Computed properties of La2LuTaO7 (Cmmm)

The starting structure is that of La3TaO7 (Cmmm), with 1/3 of the La replaced by Lu in one ordered arrangement.

How was it computed?
Structure relaxed by PBE in the program VASP. Also run on that structure: the hybrid HSE06 (VASP) and r2SCAN (VASP). Relaxed separately: the machine-learned potential MACE-MPA-0.

Computing times, on virtual CPUs of a shared server
Method | k-points | One run
PBE (VASP) | 4×4×6 | 4.7 min on 1 CPU
r2SCAN (VASP) | 4×4×6 | 5.2 min on 2 CPUs
HSE06 (VASP) | 2×2×3 | 6.7 min on 2 CPUs
MACE-MPA-0 | n/a | under 1 s on 1 CPU
One run is the wall time to compute the 11-atom cell from scratch, at fixed geometry with those k-points, plus any analysis of its bands, orbitals and charges, which differs between methods.

A machine-learned potential finds that this structure, once disturbed, distorts and gains at least 70 meV per atom. PBE (VASP): With the Lu_3 pseudopotential, Lu's bonds to O and F come out up to about 1% shorter than in all-electron runs with the same functional, and volumes up to 4% smaller.

Where are the atoms?
The crystal is orthorhombic, Cmmm (No. 65), with a = 7.497 Å, b = 11.032 Å, c = 3.914 Å. Its sites are O 2c (0, 1/2, 1/2), 8p (0.301, 0.1220, 0), 4j (0, 0.1206, 1/2); La 4f (1/4, 1/4, 1/2); Lu 2a (0, 0, 0); Ta 2b (0, 1/2, 0). La has 6 O at 2.36 to 2.44 Å; Lu has 8 O at 2.37 to 2.63 Å; Ta has 6 O at 1.96 to 2.01 Å.

What does the calculation predict?
Band gap (eV): PBE gives 3.05, HSE06 gives 4.41, r2SCAN gives 3.48
Formation energy (eV/atom): PBE gives −3.305, MACE-MPA-0 gives −3.472
Volume per atom (Å³): PBE gives 14.72, MACE-MPA-0 gives 14.72
Bulk modulus (GPa): MACE-MPA-0 gives 136
Harmonic-mean electron mass (m_e): PBE gives 0.576

In PBE the gap is nearly direct; the valence edge is mainly O p.

What is known of its stability?
At 0 K, MACE-MPA-0 finds it unstable, with imaginary vibration at the zone centre (down to 122i cm⁻¹).